Relaxed structures: Cd2MnI5Cl

A uniaxial stress strained Cd2MnI5Cl along [100]. Positive strain is tensile. Indices refer to the conventional cell of the ordered crystal (Cm). The atoms and the rest of the lattice relaxed, so that the only stress is the imposed one.

Cd2MnI5Cl (Cm), spin-polarized, relaxed in LDA (SIESTA):
{"group": "Cm", "cell": {"a": 6.945, "b": 12.165, "c": 6.38, "beta": 90.8}, "sites": [["Cd", "4b", 0.495, 0.1637, 0.9925], ["Cl", "2a", 0.312, 0, 0.7841], ["I", "2a", 0.1802, 0.5, 0.2524], ["I", "4b", 0.165, 0.1611, 0.2609], ["I", "4b", 0.3357, 0.3384, 0.7332], ["Mn", "2a", 0.0162, 0, 0.9903]]}

Cd2MnI5Cl (Cm), -3% uniaxial strain along [100], spin-polarized, relaxed in r2SCAN+rVV10 (our DFT code):
{"group": "Cm", "cell": {"a": 6.921, "b": 12.64, "c": 6.864, "beta": 91.3}, "sites": [["Cd", "4b", 0.0037, 0.336, 0.0069], ["Cl", "2a", 0.1861, 0.5, 0.2028], ["I", "2a", 0.3197, 0, 0.7579], ["I", "4b", 0.1679, 0.162, 0.2573], ["I", "4b", 0.3324, 0.3374, 0.7514], ["Mn", "2a", 0.4861, 0.5, 0.0081]]}

Cd2MnI5Cl (Cm), -3% uniaxial strain along [100], spin-polarized, relaxed in rVV10 (our DFT code):
{"group": "Cm", "cell": {"a": 7.008, "b": 12.842, "c": 6.762, "beta": 91.38}, "sites": [["Cd", "4b", 0.4963, 0.1644, 0.9937], ["Cl", "2a", 0.3092, 0, 0.7891], ["I", "2a", 0.1825, 0.5, 0.2474], ["I", "4b", 0.168, 0.1606, 0.2564], ["I", "4b", 0.3321, 0.3388, 0.7365], ["Mn", "2a", 0.0158, 0, 0.9904]]}

Cd2MnI5Cl (Cm), -3% uniaxial strain along [100], spin-polarized, relaxed in LDA (SIESTA):
{"group": "Cm", "cell": {"a": 6.737, "b": 12.307, "c": 6.434, "beta": 91.93}, "sites": [["Cd", "4b", 0.4945, 0.164, 0.9907], ["Cl", "2a", 0.3108, 0, 0.7831], ["I", "2a", 0.1809, 0.5, 0.2521], ["I", "4b", 0.167, 0.1615, 0.2622], ["I", "4b", 0.3345, 0.3397, 0.7324], ["Mn", "2a", 0.0164, 0, 0.9942]]}

Cd2MnI5Cl (Cm), -1.5% uniaxial strain along [100], spin-polarized, relaxed in r2SCAN+rVV10 (our DFT code):
{"group": "Cm", "cell": {"a": 7.028, "b": 12.557, "c": 6.843, "beta": 90.86}, "sites": [["Cd", "4b", 0.496, 0.1639, 0.9935], ["Cl", "2a", 0.3145, 0, 0.7973], ["I", "2a", 0.1793, 0.5, 0.2415], ["I", "4b", 0.1665, 0.1625, 0.2484], ["I", "4b", 0.3333, 0.3374, 0.7433], ["Mn", "2a", 0.0147, 0, 0.9909]]}

Cd2MnI5Cl (Cm), -1.5% uniaxial strain along [100], spin-polarized, relaxed in rVV10 (our DFT code):
{"group": "Cm", "cell": {"a": 7.116, "b": 12.752, "c": 6.738, "beta": 91.0}, "sites": [["Cd", "4b", 0.496, 0.1643, 0.9943], ["Cl", "2a", 0.3099, 0, 0.7889], ["I", "2a", 0.1813, 0.5, 0.2472], ["I", "4b", 0.1668, 0.1604, 0.2561], ["I", "4b", 0.3332, 0.3382, 0.7371], ["Mn", "2a", 0.0168, 0, 0.9888]]}

Cd2MnI5Cl (Cm), -1.5% uniaxial strain along [100], spin-polarized, relaxed in LDA (SIESTA):
{"group": "Cm", "cell": {"a": 6.841, "b": 12.231, "c": 6.409, "beta": 91.34}, "sites": [["Cd", "4b", 0.4948, 0.1639, 0.9915], ["Cl", "2a", 0.3113, 0, 0.7836], ["I", "2a", 0.1805, 0.5, 0.2522], ["I", "4b", 0.1659, 0.1613, 0.2616], ["I", "4b", 0.3352, 0.339, 0.7328], ["Mn", "2a", 0.0163, 0, 0.9923]]}

Cd2MnI5Cl (Cm), +1.5% uniaxial strain along [100], spin-polarized, relaxed in r2SCAN+rVV10 (our DFT code):
{"group": "Cm", "cell": {"a": 7.242, "b": 12.417, "c": 6.795, "beta": 90.41}, "sites": [["Cd", "4b", 0.4952, 0.164, 0.9948], ["Cl", "2a", 0.3154, 0, 0.7976], ["I", "2a", 0.1778, 0.5, 0.2401], ["I", "4b", 0.165, 0.1624, 0.248], ["I", "4b", 0.3348, 0.3363, 0.7445], ["Mn", "2a", 0.0168, 0, 0.9878]]}

Cd2MnI5Cl (Cm), +1.5% uniaxial strain along [100], spin-polarized, relaxed in rVV10 (our DFT code):
{"group": "Cm", "cell": {"a": 7.333, "b": 12.602, "c": 6.684, "beta": 90.57}, "sites": [["Cd", "4b", 0.0047, 0.3356, 0.0038], ["Cl", "2a", 0.1889, 0.5, 0.2118], ["I", "2a", 0.3214, 0, 0.7531], ["I", "4b", 0.165, 0.1628, 0.2616], ["I", "4b", 0.3352, 0.34, 0.7442], ["Mn", "2a", 0.4799, 0.5, 0.0157]]}

Cd2MnI5Cl (Cm), +1.5% uniaxial strain along [100], spin-polarized, relaxed in LDA (SIESTA):
{"group": "Cm", "cell": {"a": 7.049, "b": 12.109, "c": 6.351, "beta": 90.36}, "sites": [["Cd", "4b", 0.4952, 0.1636, 0.9935], ["Cl", "2a", 0.3122, 0, 0.7842], ["I", "2a", 0.1801, 0.5, 0.2525], ["I", "4b", 0.1644, 0.1608, 0.2604], ["I", "4b", 0.3359, 0.3377, 0.7337], ["Mn", "2a", 0.0166, 0, 0.9881]]}

Cd2MnI5Cl (Cm), +3% uniaxial strain along [100], spin-polarized, relaxed in r2SCAN+rVV10 (our DFT code):
{"group": "Cm", "cell": {"a": 7.348, "b": 12.357, "c": 6.77, "beta": 90.36}, "sites": [["Cd", "4b", 0.0055, 0.3359, 0.0042], ["Cl", "2a", 0.1842, 0.5, 0.2024], ["I", "2a", 0.3233, 0, 0.7606], ["I", "4b", 0.1643, 0.1643, 0.255], ["I", "4b", 0.3357, 0.3378, 0.7521], ["Mn", "2a", 0.4815, 0.5, 0.0143]]}

Cd2MnI5Cl (Cm), +3% uniaxial strain along [100], spin-polarized, relaxed in rVV10 (our DFT code):
{"group": "Cm", "cell": {"a": 7.441, "b": 12.538, "c": 6.651, "beta": 90.56}, "sites": [["Cd", "4b", 0.0053, 0.3355, 0.0023], ["Cl", "2a", 0.1881, 0.5, 0.2128], ["I", "2a", 0.3236, 0, 0.7528], ["I", "4b", 0.164, 0.1633, 0.2611], ["I", "4b", 0.3363, 0.3403, 0.7442], ["Mn", "2a", 0.4772, 0.5, 0.0193]]}

Cd2MnI5Cl (Cm), +3% uniaxial strain along [100], spin-polarized, relaxed in LDA (SIESTA):
{"group": "Cm", "cell": {"a": 7.153, "b": 12.052, "c": 6.316, "beta": 90.03}, "sites": [["Cd", "4b", 0.005, 0.3365, 0.0055], ["Cl", "2a", 0.1872, 0.5, 0.2156], ["I", "2a", 0.3202, 0, 0.7475], ["I", "4b", 0.1637, 0.1629, 0.266], ["I", "4b", 0.3363, 0.3393, 0.7399], ["Mn", "2a", 0.4827, 0.5, 0.0141]]}

Cd2MnI5Cl (Cm), +3% uniaxial strain along [100], other dimensions held, spin-polarized, relaxed in r2SCAN+rVV10 (our DFT code):
{"group": "Cm", "cell": {"a": 7.349, "b": 12.484, "c": 6.825, "beta": 90.63}, "sites": [["Cd", "4b", 0.0053, 0.3359, 0.0043], ["Cl", "2a", 0.1851, 0.5, 0.199], ["I", "2a", 0.3223, 0, 0.7637], ["I", "4b", 0.1651, 0.1642, 0.2526], ["I", "4b", 0.335, 0.3377, 0.7548], ["Mn", "2a", 0.4818, 0.5, 0.0138]]}

Cd2MnI5Cl (Cm), +3% uniaxial strain along [100], other dimensions held, spin-polarized, relaxed in rVV10 (our DFT code):
{"group": "Cm", "cell": {"a": 7.441, "b": 12.672, "c": 6.713, "beta": 90.77}, "sites": [["Cd", "4b", 0.495, 0.1647, 0.9977], ["Cl", "2a", 0.3108, 0, 0.7913], ["I", "2a", 0.1776, 0.5, 0.2436], ["I", "4b", 0.1643, 0.1599, 0.2531], ["I", "4b", 0.3354, 0.3367, 0.7411], ["Mn", "2a", 0.0222, 0, 0.9815]]}

Cd2MnI5Cl (Cm), +3% uniaxial strain along [100], other dimensions held, spin-polarized, relaxed in LDA (SIESTA):
{"group": "Cm", "cell": {"a": 7.154, "b": 12.166, "c": 6.38, "beta": 90.83}, "sites": [["Cd", "4b", 0.495, 0.1638, 0.9945], ["Cl", "2a", 0.3112, 0, 0.7889], ["I", "2a", 0.1819, 0.5, 0.2486], ["I", "4b", 0.1652, 0.1608, 0.2576], ["I", "4b", 0.3346, 0.3372, 0.7361], ["Mn", "2a", 0.0171, 0, 0.9861]]}
